Relaxed structures from a DFT study of Na on Mo's site in MoS2 (P63/mmc)

They can include metastable forms and reference structures, such as a clean host or a free molecule. Learned potentials proposed many of the starting structures, and made any amorphous part.

A periodic cell (Mo17NaS36, charge -3), relaxed in r2SCAN+rVV10:
54
Lattice="9.5196 0 0 4.7598 8.2442 0 0 0 12.4361" pbc="T T T"
S 1.724 0.824 1.508
S 7.798 0.839 1.509
S 4.755 0.915 1.542
S 9.511 3.838 1.512
S 7.959 6.427 1.532
S 11.096 6.416 1.537
S 3.163 3.66 1.569
S 6.37 3.657 1.57
S 4.762 6.441 1.574
Mo 3.202 1.798 3.103
Mo 6.3 1.798 3.103
Na 9.519 1.836 3.108
Mo 4.763 4.584 3.104
Mo 11.089 4.63 3.104
Mo 7.951 4.659 3.104
Mo 6.423 7.302 3.102
Mo 9.518 7.325 3.103
Mo 12.633 7.301 3.104
S 3.162 3.66 4.639
S 6.37 3.655 4.635
S 4.764 6.441 4.635
S 1.728 0.822 4.697
S 7.799 0.833 4.7
S 4.756 0.912 4.665
S 9.511 3.835 4.697
S 7.958 6.428 4.675
S 11.097 6.414 4.67
S 3.172 1.832 7.764
S 6.348 1.829 7.764
S 9.519 1.833 7.768
S 4.759 4.582 7.767
S 7.935 4.58 7.764
S 11.103 4.58 7.763
S 6.347 7.328 7.766
S 9.52 7.33 7.766
S 12.69 7.33 7.763
Mo 1.593 0.918 9.325
Mo 4.762 0.924 9.325
Mo 7.935 0.918 9.325
Mo 3.174 3.666 9.325
Mo 6.352 3.666 9.325
Mo 9.523 3.671 9.326
Mo 4.763 6.418 9.326
Mo 7.934 6.414 9.325
Mo 11.113 6.412 9.326
S 3.171 1.829 10.887
S 6.347 1.828 10.887
S 9.52 1.832 10.883
S 4.76 4.579 10.883
S 7.932 4.58 10.885
S 11.106 4.579 10.886
S 6.348 7.33 10.887
S 9.521 7.328 10.885
S 12.691 7.331 10.887

A periodic cell (Mo17NaS36, charge -1), relaxed in r2SCAN+rVV10:
54
Lattice="9.5196 0 0 4.7598 8.2442 0 0 0 12.4361" pbc="T T T"
S 1.77 0.786 1.496
S 4.791 0.907 1.55
S 7.853 0.876 1.529
S 9.502 3.9 1.492
S 7.948 6.424 1.516
S 11.111 6.451 1.545
S 3.092 3.618 1.585
S 6.336 3.662 1.568
S 4.756 6.397 1.565
Mo 3.205 1.724 3.111
Mo 6.331 1.807 3.111
Na 9.573 1.869 3.113
Mo 4.718 4.551 3.109
Mo 7.886 4.663 3.109
Mo 11.028 4.666 3.106
Mo 6.391 7.242 3.107
Mo 9.524 7.333 3.109
Mo 12.67 7.322 3.108
S 3.091 3.618 4.632
S 1.772 0.785 4.725
S 4.791 0.903 4.673
S 7.855 0.86 4.695
S 6.338 3.664 4.651
S 9.503 3.897 4.721
S 4.754 6.397 4.65
S 7.948 6.421 4.701
S 11.113 6.447 4.669
S 3.173 1.83 7.772
S 6.346 1.83 7.772
S 9.52 1.831 7.773
S 4.756 4.579 7.774
S 7.931 4.579 7.773
S 11.104 4.58 7.771
S 6.345 7.327 7.775
S 9.519 7.329 7.774
S 12.692 7.33 7.772
Mo 1.592 0.918 9.329
Mo 4.764 0.921 9.328
Mo 7.937 0.92 9.328
Mo 3.175 3.666 9.328
Mo 6.349 3.666 9.328
Mo 9.523 3.669 9.327
Mo 4.762 6.416 9.328
Mo 7.934 6.415 9.328
Mo 11.111 6.415 9.328
S 3.173 1.83 10.885
S 6.347 1.83 10.884
S 9.519 1.832 10.883
S 4.757 4.578 10.882
S 7.931 4.579 10.881
S 11.105 4.58 10.883
S 6.344 7.327 10.883
S 9.52 7.327 10.882
S 12.691 7.329 10.884

A periodic cell (Mo17NaS36, charge -1, atomic moments summing to 1.7 μB), relaxed in r2SCAN+rVV10:
54
Lattice="9.5196 0 0 4.7598 8.2442 0 0 0 12.4361" pbc="T T T"
S 1.734 0.82 1.501
S 7.802 0.84 1.497
S 9.509 3.849 1.504
S 7.951 6.425 1.529
S 11.1 6.423 1.546
S 4.765 0.911 1.552
S 3.157 3.658 1.568
S 6.365 3.658 1.568
S 4.763 6.432 1.568
Mo 3.194 1.787 3.103
Mo 6.318 1.797 3.106
Na 9.523 1.836 3.107
Mo 4.758 4.579 3.104
Mo 7.949 4.647 3.105
Mo 11.076 4.627 3.105
Mo 6.411 7.307 3.103
Mo 9.518 7.327 3.104
Mo 12.645 7.319 3.102
S 3.157 3.656 4.64
S 6.364 3.659 4.642
S 4.762 6.433 4.639
S 1.736 0.817 4.707
S 7.8 0.839 4.713
S 4.763 0.909 4.657
S 9.511 3.85 4.708
S 7.951 6.424 4.679
S 11.102 6.424 4.662
S 3.173 1.831 7.77
S 6.346 1.83 7.769
S 9.52 1.831 7.77
S 4.759 4.58 7.771
S 7.932 4.58 7.769
S 11.105 4.58 7.768
S 6.346 7.328 7.771
S 9.519 7.329 7.771
S 12.692 7.329 7.768
Mo 1.592 0.919 9.325
Mo 4.764 0.921 9.325
Mo 7.936 0.92 9.325
Mo 3.176 3.667 9.325
Mo 6.351 3.667 9.324
Mo 9.523 3.669 9.324
Mo 4.763 6.417 9.325
Mo 7.935 6.415 9.325
Mo 11.111 6.415 9.324
S 3.172 1.831 10.881
S 6.346 1.83 10.881
S 9.519 1.832 10.879
S 4.759 4.579 10.879
S 7.933 4.579 10.878
S 11.105 4.58 10.879
S 6.346 7.328 10.88
S 9.52 7.327 10.879
S 12.691 7.329 10.88

A periodic cell (Mo17NaS36, charge +1), relaxed in r2SCAN+rVV10:
54
Lattice="9.5196 0 0 4.7598 8.2442 0 0 0 12.4361" pbc="T T T"
S 1.738 0.815 1.492
S 7.828 0.84 1.498
S 9.496 3.851 1.497
S 7.945 6.422 1.524
S 11.095 6.414 1.55
S 4.784 0.912 1.562
S 3.139 3.642 1.575
S 6.36 3.65 1.58
S 4.767 6.415 1.563
Mo 3.185 1.764 3.102
Mo 6.33 1.788 3.139
Na 9.534 1.846 3.106
Mo 4.751 4.57 3.11
Mo 11.056 4.626 3.115
Mo 7.935 4.654 3.112
Mo 6.408 7.291 3.108
Mo 9.52 7.33 3.11
Mo 12.647 7.33 3.082
S 3.135 3.646 4.643
S 4.754 6.424 4.64
S 1.726 0.806 4.72
S 4.752 0.908 4.667
S 7.819 0.859 4.72
S 6.357 3.666 4.658
S 9.511 3.854 4.727
S 7.946 6.422 4.696
S 11.114 6.436 4.661
S 3.176 1.831 7.778
S 6.346 1.827 7.776
S 9.521 1.831 7.774
S 4.759 4.579 7.777
S 7.934 4.58 7.775
S 11.105 4.579 7.774
S 6.345 7.326 7.777
S 9.518 7.328 7.777
S 12.695 7.329 7.776
Mo 1.591 0.92 9.328
Mo 4.765 0.92 9.33
Mo 7.938 0.92 9.327
Mo 3.176 3.667 9.327
Mo 6.351 3.667 9.324
Mo 9.524 3.669 9.326
Mo 4.763 6.417 9.33
Mo 7.935 6.415 9.327
Mo 11.111 6.417 9.326
S 3.171 1.831 10.881
S 6.349 1.833 10.879
S 9.519 1.834 10.88
S 4.759 4.58 10.878
S 7.93 4.581 10.877
S 11.107 4.583 10.877
S 6.347 7.329 10.879
S 9.519 7.326 10.878
S 12.689 7.331 10.879

A periodic cell (Mo17NaS36, charge -2, atomic moments summing to 0.8 μB), relaxed in r2SCAN+rVV10:
54
Lattice="9.5196 0 0 4.7598 8.2442 0 0 0 12.4361" pbc="T T T"
S 1.752 0.808 1.499
S 4.776 0.909 1.542
S 7.826 0.855 1.514
S 9.511 3.865 1.504
S 7.953 6.423 1.526
S 11.103 6.437 1.537
S 3.128 3.641 1.577
S 6.353 3.662 1.567
S 4.759 6.425 1.569
Mo 3.21 1.759 3.104
Mo 6.316 1.806 3.104
Na 9.549 1.849 3.106
Mo 4.742 4.572 3.104
Mo 7.92 4.654 3.106
Mo 11.057 4.655 3.104
Mo 6.408 7.279 3.103
Mo 9.522 7.33 3.104
Mo 12.649 7.314 3.105
S 3.128 3.641 4.631
S 6.352 3.661 4.641
S 4.76 6.425 4.639
S 1.754 0.807 4.708
S 4.778 0.907 4.667
S 7.826 0.851 4.696
S 9.51 3.864 4.707
S 7.952 6.424 4.682
S 11.103 6.435 4.67
S 3.173 1.831 7.767
S 6.346 1.83 7.767
S 9.52 1.832 7.768
S 4.758 4.58 7.769
S 7.932 4.58 7.767
S 11.104 4.58 7.766
S 6.345 7.328 7.769
S 9.519 7.329 7.768
S 12.691 7.33 7.766
Mo 1.592 0.918 9.325
Mo 4.763 0.921 9.325
Mo 7.936 0.919 9.325
Mo 3.175 3.666 9.325
Mo 6.35 3.666 9.325
Mo 9.523 3.67 9.325
Mo 4.762 6.417 9.324
Mo 7.934 6.415 9.325
Mo 11.111 6.415 9.325
S 3.172 1.829 10.884
S 6.347 1.829 10.884
S 9.519 1.832 10.881
S 4.758 4.579 10.88
S 7.932 4.579 10.881
S 11.105 4.58 10.882
S 6.345 7.328 10.883
S 9.52 7.327 10.882
S 12.691 7.33 10.883

A periodic cell (Mo17NaS36, charge -2, atomic moments summing to 2.4 μB), relaxed in r2SCAN+rVV10:
54
Lattice="9.5196 0 0 4.7598 8.2442 0 0 0 12.4361" pbc="T T T"
S 1.722 0.832 1.49
S 7.818 0.85 1.491
S 4.768 0.906 1.539
S 9.513 3.832 1.49
S 7.948 6.425 1.537
S 11.099 6.43 1.539
S 3.152 3.654 1.571
S 6.362 3.659 1.57
S 4.762 6.43 1.572
Mo 3.209 1.786 3.105
Mo 6.308 1.796 3.104
Na 9.529 1.84 3.106
Mo 4.753 4.576 3.104
Mo 7.947 4.638 3.104
Mo 11.083 4.636 3.104
Mo 6.402 7.311 3.105
Mo 9.522 7.331 3.104
Mo 12.641 7.313 3.105
S 3.152 3.654 4.638
S 6.363 3.659 4.637
S 4.762 6.429 4.638
S 1.723 0.83 4.72
S 7.817 0.849 4.719
S 4.769 0.904 4.67
S 9.514 3.832 4.719
S 7.949 6.423 4.671
S 11.099 6.428 4.67
S 3.173 1.831 7.768
S 6.346 1.83 7.767
S 9.52 1.832 7.767
S 4.759 4.581 7.768
S 7.932 4.579 7.767
S 11.105 4.58 7.766
S 6.344 7.329 7.768
S 9.518 7.329 7.769
S 12.693 7.331 7.765
Mo 1.591 0.919 9.324
Mo 4.764 0.921 9.326
Mo 7.937 0.92 9.325
Mo 3.177 3.667 9.325
Mo 6.35 3.666 9.324
Mo 9.523 3.669 9.325
Mo 4.762 6.416 9.325
Mo 7.934 6.415 9.325
Mo 11.111 6.416 9.323
S 3.172 1.83 10.883
S 6.348 1.83 10.884
S 9.52 1.832 10.882
S 4.76 4.579 10.882
S 7.932 4.578 10.88
S 11.106 4.58 10.881
S 6.345 7.329 10.882
S 9.519 7.326 10.88
S 12.691 7.33 10.882

A periodic cell (Mo17NaS36, atomic moments summing to 0.8 μB), relaxed in r2SCAN+rVV10:
54
Lattice="9.5196 0 0 4.7598 8.2442 0 0 0 12.4361" pbc="T T T"
S 1.751 0.795 1.48
S 7.816 0.848 1.489
S 9.498 3.845 1.489
S 7.947 6.411 1.513
S 11.094 6.421 1.544
S 4.772 0.907 1.553
S 3.121 3.637 1.569
S 6.331 3.663 1.56
S 4.757 6.433 1.564
Mo 3.188 1.761 3.102
Mo 6.32 1.807 3.106
Na 9.54 1.833 3.079
Mo 4.727 4.579 3.101
Mo 7.909 4.638 3.1
Mo 11.035 4.629 3.105
Mo 6.422 7.284 3.098
Mo 9.515 7.322 3.102
Mo 12.633 7.341 3.093
S 3.122 3.638 4.635
S 6.332 3.666 4.645
S 4.755 6.435 4.633
S 1.737 0.798 4.711
S 4.768 0.906 4.654
S 7.828 0.86 4.699
S 9.503 3.834 4.707
S 7.945 6.407 4.689
S 11.102 6.428 4.657
S 3.175 1.831 7.77
S 6.346 1.832 7.769
S 9.521 1.832 7.768
S 4.758 4.581 7.768
S 7.933 4.58 7.769
S 11.106 4.581 7.767
S 6.346 7.328 7.771
S 9.52 7.33 7.769
S 12.693 7.33 7.768
Mo 1.591 0.919 9.324
Mo 4.764 0.92 9.324
Mo 7.937 0.921 9.323
Mo 3.176 3.668 9.322
Mo 6.349 3.668 9.322
Mo 9.523 3.669 9.322
Mo 4.762 6.416 9.323
Mo 7.936 6.415 9.323
Mo 11.111 6.416 9.322
S 3.174 1.833 10.878
S 6.348 1.834 10.877
S 9.52 1.834 10.878
S 4.758 4.581 10.876
S 7.932 4.581 10.874
S 11.107 4.582 10.876
S 6.346 7.327 10.877
S 9.521 7.327 10.876
S 12.691 7.33 10.877

A periodic cell (Mo37NaS76, charge -3), relaxed in r2SCAN+rVV10:
114
Lattice="-11.1062 -8.2442 0 1.5866 -13.7404 0 -3.1732 -5.4962 12.4361" pbc="T T T"
S -9.524 -18.121 1.53
S -4.797 -15.605 1.547
S -1.651 -15.618 1.55
S -7.933 -15.494 1.549
S -3.233 -12.86 1.547
S -0.165 -12.918 1.53
S -9.528 -12.771 1.545
S -6.345 -12.823 1.542
S -7.864 -10.112 1.546
S -4.71 -10.092 1.546
S -9.342 -7.425 1.532
S -6.268 -7.362 1.545
S -0.005 -7.242 1.546
S -6.398 -18.35 1.579
S -1.535 -10.1 1.577
S -11.11 -10.014 1.577
S -3.135 -7.335 1.551
S -4.785 -4.605 1.551
S -1.595 -4.541 1.551
Mo -6.261 -20.22 3.107
Na -9.515 -20.148 3.109
Mo -4.793 -17.43 3.107
Mo -7.957 -17.303 3.107
Mo -3.226 -14.69 3.107
Mo -0.094 -14.683 3.107
Mo -9.525 -14.583 3.107
Mo -6.347 -14.633 3.107
Mo -1.66 -11.969 3.107
Mo -11.113 -11.863 3.107
Mo -7.911 -11.914 3.107
Mo -4.773 -11.921 3.107
Mo -9.421 -9.192 3.107
Mo -6.283 -9.187 3.107
Mo -3.133 -9.171 3.107
Mo 0.014 -9.05 3.107
Mo -4.721 -6.435 3.107
Mo -1.581 -6.364 3.107
Mo -3.21 -3.682 3.107
S -6.397 -18.351 4.636
S -1.535 -10.1 4.637
S -11.11 -10.014 4.638
S -7.755 -21.167 4.684
S -3.198 -18.346 4.663
S -9.523 -18.122 4.685
S -4.796 -15.605 4.668
S -1.652 -15.619 4.664
S -11.112 -15.486 4.668
S -7.933 -15.495 4.665
S -3.233 -12.861 4.667
S -0.167 -12.919 4.685
S -9.528 -12.771 4.669
S -6.345 -12.823 4.672
S -7.863 -10.112 4.668
S -4.71 -10.092 4.668
S -6.268 -7.362 4.669
S -3.135 -7.335 4.664
S -1.595 -4.541 4.664
S -11.108 -22.902 7.766
S -9.518 -20.152 7.758
S -6.343 -20.151 7.765
S -11.106 -17.401 7.763
S -7.93 -17.402 7.763
S -4.757 -17.406 7.771
S -1.586 -17.404 7.777
S -12.693 -14.653 7.773
S -9.52 -14.655 7.768
S -6.344 -14.656 7.77
S -3.17 -14.657 7.77
S -11.108 -11.908 7.772
S -7.933 -11.909 7.77
S -4.759 -11.907 7.769
S -1.587 -11.908 7.764
S -9.52 -9.161 7.764
S -6.346 -9.158 7.767
S -3.171 -9.158 7.768
S -4.758 -6.409 7.773
Mo -9.521 -23.816 9.326
Mo -11.107 -21.069 9.319
Mo -7.931 -21.069 9.319
Mo -12.692 -18.321 9.324
Mo -9.52 -18.32 9.317
Mo -6.346 -18.32 9.325
Mo -3.173 -18.322 9.334
Mo -11.106 -15.573 9.326
Mo -7.932 -15.573 9.325
Mo -4.758 -15.573 9.326
Mo -1.586 -15.571 9.332
Mo -12.692 -12.824 9.334
Mo -9.52 -12.824 9.327
Mo -6.346 -12.825 9.326
Mo -3.172 -12.824 9.325
Mo -7.934 -10.076 9.324
Mo -4.76 -10.076 9.325
Mo -6.345 -7.327 9.327
Mo -3.173 -7.328 9.328
S -11.104 -22.896 10.886
S -7.933 -22.898 10.881
S -12.69 -20.152 10.882
S -9.518 -20.151 10.875
S -6.347 -20.152 10.882
S -11.104 -17.406 10.879
S -7.934 -17.405 10.879
S -4.761 -17.404 10.888
S -1.586 -17.403 10.894
S -12.691 -14.657 10.889
S -9.519 -14.656 10.884
S -6.344 -14.657 10.884
S -3.172 -14.654 10.887
S -11.104 -11.906 10.889
S -7.932 -11.906 10.883
S -4.759 -11.907 10.882
S -6.347 -9.16 10.882
S -3.172 -9.16 10.884
S -4.76 -6.413 10.89

A periodic cell (Mo37NaS76, charge -1, atomic moments summing to 1.7 μB), relaxed in r2SCAN+rVV10:
114
Lattice="-11.1062 -8.2442 0 1.5866 -13.7404 0 -3.1732 -5.4962 12.4361" pbc="T T T"
S -9.521 -18.115 1.515
S -4.793 -15.602 1.544
S -1.652 -15.614 1.548
S -7.929 -15.494 1.549
S -3.235 -12.854 1.548
S -0.17 -12.92 1.513
S -9.532 -12.775 1.544
S -6.346 -12.822 1.544
S -7.868 -10.114 1.549
S -4.714 -10.086 1.545
S -9.341 -7.425 1.518
S -6.269 -7.358 1.546
S -3.142 -7.333 1.55
S -0.011 -7.244 1.549
S -6.394 -18.349 1.577
S -1.538 -10.097 1.576
S -11.11 -10.017 1.577
S -4.783 -4.598 1.551
S -1.596 -4.543 1.551
Mo -6.267 -20.226 3.108
Na -9.518 -20.149 3.11
Mo -4.788 -17.425 3.108
Mo -7.962 -17.303 3.108
Mo -3.225 -14.686 3.108
Mo -0.1 -14.674 3.107
Mo -9.523 -14.589 3.108
Mo -6.341 -14.637 3.108
Mo -1.656 -11.975 3.108
Mo -11.115 -11.866 3.108
Mo -7.919 -11.918 3.107
Mo -4.776 -11.911 3.108
Mo -9.419 -9.183 3.108
Mo -6.287 -9.184 3.108
Mo -3.137 -9.167 3.108
Mo 0.025 -9.054 3.108
Mo -4.725 -6.426 3.108
Mo -1.588 -6.368 3.108
Mo -3.205 -3.679 3.108
S -6.394 -18.349 4.64
S -1.538 -10.097 4.64
S -11.11 -10.017 4.638
S -7.754 -21.167 4.699
S -3.196 -18.339 4.665
S -9.521 -18.115 4.701
S -4.793 -15.602 4.672
S -1.651 -15.614 4.668
S -11.117 -15.488 4.667
S -7.929 -15.494 4.667
S -3.236 -12.854 4.668
S -0.172 -12.92 4.704
S -9.532 -12.776 4.671
S -6.346 -12.822 4.671
S -7.868 -10.114 4.666
S -4.714 -10.086 4.67
S -6.269 -7.358 4.669
S -3.142 -7.333 4.667
S -1.596 -4.544 4.665
S -11.107 -22.903 7.769
S -9.519 -20.152 7.761
S -6.343 -20.151 7.768
S -11.107 -17.401 7.767
S -7.93 -17.402 7.767
S -4.757 -17.405 7.772
S -1.585 -17.404 7.777
S -12.692 -14.653 7.774
S -9.519 -14.655 7.771
S -6.344 -14.656 7.771
S -3.17 -14.656 7.772
S -11.107 -11.908 7.773
S -7.933 -11.908 7.772
S -4.759 -11.908 7.771
S -1.588 -11.906 7.768
S -9.519 -9.162 7.768
S -6.346 -9.159 7.77
S -3.172 -9.159 7.77
S -4.758 -6.41 7.773
Mo -9.52 -23.816 9.327
Mo -11.106 -21.069 9.321
Mo -7.932 -21.069 9.321
Mo -12.693 -18.321 9.326
Mo -9.519 -18.32 9.319
Mo -6.346 -18.321 9.326
Mo -3.173 -18.321 9.332
Mo -11.106 -15.573 9.327
Mo -7.932 -15.573 9.326
Mo -4.759 -15.573 9.326
Mo -1.586 -15.572 9.332
Mo -12.692 -12.824 9.333
Mo -9.52 -12.824 9.327
Mo -6.346 -12.825 9.327
Mo -3.172 -12.824 9.326
Mo -7.933 -10.076 9.326
Mo -4.76 -10.076 9.326
Mo -6.346 -7.328 9.326
Mo -3.173 -7.328 9.327
S -11.103 -22.896 10.883
S -7.933 -22.898 10.88
S -12.69 -20.152 10.88
S -9.518 -20.151 10.876
S -6.347 -20.152 10.88
S -11.104 -17.405 10.879
S -7.933 -17.405 10.88
S -4.761 -17.403 10.885
S -1.586 -17.403 10.892
S -12.691 -14.658 10.886
S -9.518 -14.656 10.883
S -6.344 -14.656 10.883
S -3.174 -14.654 10.885
S -11.103 -11.906 10.886
S -7.932 -11.907 10.883
S -4.759 -11.907 10.882
S -6.346 -9.159 10.882
S -3.172 -9.159 10.882
S -4.76 -6.414 10.886

A periodic cell (Mo37NaS76, charge +1), relaxed in r2SCAN+rVV10:
114
Lattice="-11.1062 -8.2442 0 1.5866 -13.7404 0 -3.1732 -5.4962 12.4361" pbc="T T T"
S -9.526 -18.109 1.509
S -4.789 -15.607 1.546
S -1.651 -15.624 1.55
S -0.169 -12.929 1.513
S -9.534 -12.789 1.543
S -6.347 -12.826 1.544
S -7.876 -10.117 1.546
S -4.72 -10.087 1.545
S -9.336 -7.43 1.504
S -6.272 -7.359 1.549
S -1.6 -4.557 1.549
S -6.399 -18.353 1.579
S -7.931 -15.502 1.551
S -3.232 -12.854 1.552
S -1.545 -10.101 1.58
S -11.109 -10.035 1.563
S -3.148 -7.339 1.552
S -0.015 -7.256 1.554
S -4.787 -4.603 1.551
Mo -6.279 -20.236 3.111
Na -9.514 -20.149 3.108
Mo -4.79 -17.431 3.111
Mo -7.97 -17.309 3.114
Mo -3.223 -14.691 3.109
Mo -0.09 -14.682 3.095
Mo -9.527 -14.599 3.11
Mo -6.34 -14.642 3.109
Mo -1.649 -11.978 3.123
Mo -11.119 -11.879 3.106
Mo -7.925 -11.922 3.106
Mo -4.777 -11.911 3.108
Mo -9.436 -9.189 3.102
Mo -6.295 -9.188 3.108
Mo -3.145 -9.174 3.113
Mo 0.017 -9.068 3.113
Mo -4.728 -6.428 3.111
Mo -1.595 -6.378 3.112
Mo -3.205 -3.691 3.11
S -6.398 -18.354 4.644
S -11.11 -10.031 4.638
S -7.755 -21.176 4.709
S -3.199 -18.341 4.67
S -9.519 -18.11 4.715
S -4.789 -15.606 4.673
S -1.643 -15.617 4.663
S -11.12 -15.498 4.67
S -7.928 -15.498 4.67
S -3.241 -12.858 4.67
S -0.173 -12.921 4.705
S -9.535 -12.785 4.671
S -6.349 -12.825 4.671
S -7.881 -10.116 4.665
S -4.725 -10.088 4.675
S -1.547 -10.097 4.653
S -6.276 -7.361 4.67
S -3.149 -7.338 4.672
S -1.597 -4.552 4.67
S -11.107 -22.903 7.773
S -9.519 -20.152 7.766
S -6.343 -20.151 7.771
S -11.107 -17.402 7.771
S -7.931 -17.402 7.771
S -4.758 -17.406 7.774
S -1.586 -17.404 7.779
S -12.692 -14.653 7.775
S -9.518 -14.655 7.774
S -6.345 -14.656 7.773
S -3.171 -14.657 7.775
S -11.107 -11.907 7.774
S -7.932 -11.908 7.774
S -4.759 -11.908 7.774
S -1.588 -11.907 7.771
S -9.519 -9.163 7.772
S -6.346 -9.16 7.774
S -3.171 -9.16 7.773
S -4.759 -6.41 7.775
Mo -9.519 -23.816 9.328
Mo -11.106 -21.068 9.322
Mo -7.932 -21.068 9.323
Mo -12.692 -18.319 9.327
Mo -9.519 -18.319 9.322
Mo -6.346 -18.32 9.327
Mo -3.173 -18.32 9.332
Mo -11.105 -15.571 9.327
Mo -7.932 -15.571 9.327
Mo -4.759 -15.572 9.326
Mo -1.586 -15.571 9.332
Mo -12.691 -12.823 9.332
Mo -9.519 -12.823 9.327
Mo -6.345 -12.824 9.328
Mo -3.173 -12.823 9.327
Mo -7.933 -10.075 9.328
Mo -4.759 -10.075 9.328
Mo -6.346 -7.327 9.327
Mo -3.172 -7.327 9.327
S -11.103 -22.897 10.882
S -7.934 -22.899 10.88
S -12.69 -20.153 10.88
S -9.519 -20.152 10.875
S -6.347 -20.153 10.879
S -11.104 -17.405 10.879
S -7.934 -17.404 10.88
S -4.761 -17.404 10.883
S -1.586 -17.404 10.888
S -12.691 -14.658 10.883
S -9.518 -14.656 10.881
S -6.344 -14.656 10.882
S -3.175 -14.655 10.883
S -11.103 -11.907 10.883
S -7.931 -11.907 10.882
S -4.759 -11.908 10.882
S -6.346 -9.159 10.881
S -3.172 -9.158 10.882
S -4.76 -6.414 10.883

A periodic cell (Mo37NaS76, charge -2, atomic moments summing to 0.8 μB), relaxed in r2SCAN+rVV10:
114
Lattice="-11.1062 -8.2442 0 1.5866 -13.7404 0 -3.1732 -5.4962 12.4361" pbc="T T T"
S -9.518 -18.1 1.515
S -4.8 -15.609 1.546
S -7.936 -15.483 1.544
S -3.235 -12.862 1.548
S -0.154 -12.91 1.533
S -9.535 -12.772 1.546
S -6.348 -12.82 1.543
S -4.715 -10.094 1.545
S -9.338 -7.423 1.521
S -6.263 -7.368 1.544
S -4.794 -4.603 1.55
S -1.604 -4.546 1.549
S -6.415 -18.36 1.586
S -1.65 -15.615 1.55
S -7.878 -10.108 1.551
S -1.539 -10.1 1.576
S -11.111 -10.029 1.57
S -3.14 -7.339 1.551
S -0.012 -7.246 1.55
Mo -6.263 -20.253 3.108
Na -9.507 -20.135 3.11
Mo -4.798 -17.433 3.108
Mo -7.976 -17.283 3.108
Mo -3.231 -14.694 3.108
Mo -0.083 -14.686 3.108
Mo -9.526 -14.584 3.108
Mo -6.348 -14.633 3.108
Mo -1.651 -11.98 3.108
Mo -11.124 -11.87 3.107
Mo -7.919 -11.913 3.108
Mo -4.775 -11.919 3.108
Mo -9.449 -9.198 3.108
Mo -6.284 -9.19 3.108
Mo -3.139 -9.177 3.108
Mo 0.007 -9.058 3.108
Mo -4.724 -6.432 3.108
Mo -1.59 -6.368 3.108
Mo -3.217 -3.684 3.107
S -6.415 -18.36 4.63
S -1.539 -10.1 4.641
S -11.112 -10.029 4.646
S -7.751 -21.164 4.696
S -3.206 -18.343 4.665
S -9.518 -18.1 4.702
S -4.799 -15.609 4.67
S -1.65 -15.616 4.665
S -11.118 -15.49 4.665
S -7.936 -15.483 4.671
S -3.236 -12.863 4.668
S -0.155 -12.911 4.684
S -9.535 -12.772 4.669
S -6.348 -12.82 4.673
S -7.878 -10.108 4.664
S -4.715 -10.094 4.671
S -6.262 -7.368 4.672
S -3.14 -7.338 4.664
S -1.604 -4.546 4.666
S -11.108 -22.904 7.768
S -9.518 -20.153 7.759
S -6.342 -20.151 7.766
S -11.108 -17.401 7.765
S -7.93 -17.402 7.765
S -4.757 -17.406 7.772
S -1.586 -17.405 7.779
S -12.693 -14.653 7.774
S -9.52 -14.655 7.77
S -6.344 -14.656 7.771
S -3.17 -14.658 7.772
S -11.108 -11.908 7.772
S -7.933 -11.909 7.77
S -4.759 -11.908 7.77
S -1.588 -11.908 7.766
S -9.519 -9.162 7.766
S -6.346 -9.159 7.769
S -3.172 -9.158 7.769
S -4.757 -6.409 7.774
Mo -9.519 -23.816 9.326
Mo -11.105 -21.068 9.32
Mo -7.931 -21.069 9.319
Mo -12.692 -18.32 9.325
Mo -9.519 -18.319 9.318
Mo -6.345 -18.32 9.326
Mo -3.173 -18.32 9.334
Mo -11.106 -15.572 9.326
Mo -7.932 -15.572 9.325
Mo -4.758 -15.572 9.327
Mo -1.585 -15.571 9.333
Mo -12.691 -12.824 9.334
Mo -9.519 -12.823 9.327
Mo -6.345 -12.824 9.326
Mo -3.172 -12.824 9.326
Mo -7.933 -10.075 9.325
Mo -4.759 -10.075 9.326
Mo -6.345 -7.327 9.326
Mo -3.172 -7.327 9.328
S -11.103 -22.896 10.884
S -7.933 -22.898 10.88
S -12.69 -20.153 10.88
S -9.518 -20.151 10.874
S -6.347 -20.153 10.881
S -11.104 -17.406 10.879
S -7.934 -17.405 10.879
S -4.762 -17.404 10.887
S -1.586 -17.403 10.893
S -12.691 -14.658 10.888
S -9.519 -14.657 10.883
S -6.345 -14.656 10.883
S -3.173 -14.654 10.886
S -11.103 -11.906 10.887
S -7.932 -11.907 10.882
S -4.759 -11.907 10.882
S -6.347 -9.16 10.881
S -3.172 -9.16 10.883
S -4.76 -6.414 10.888
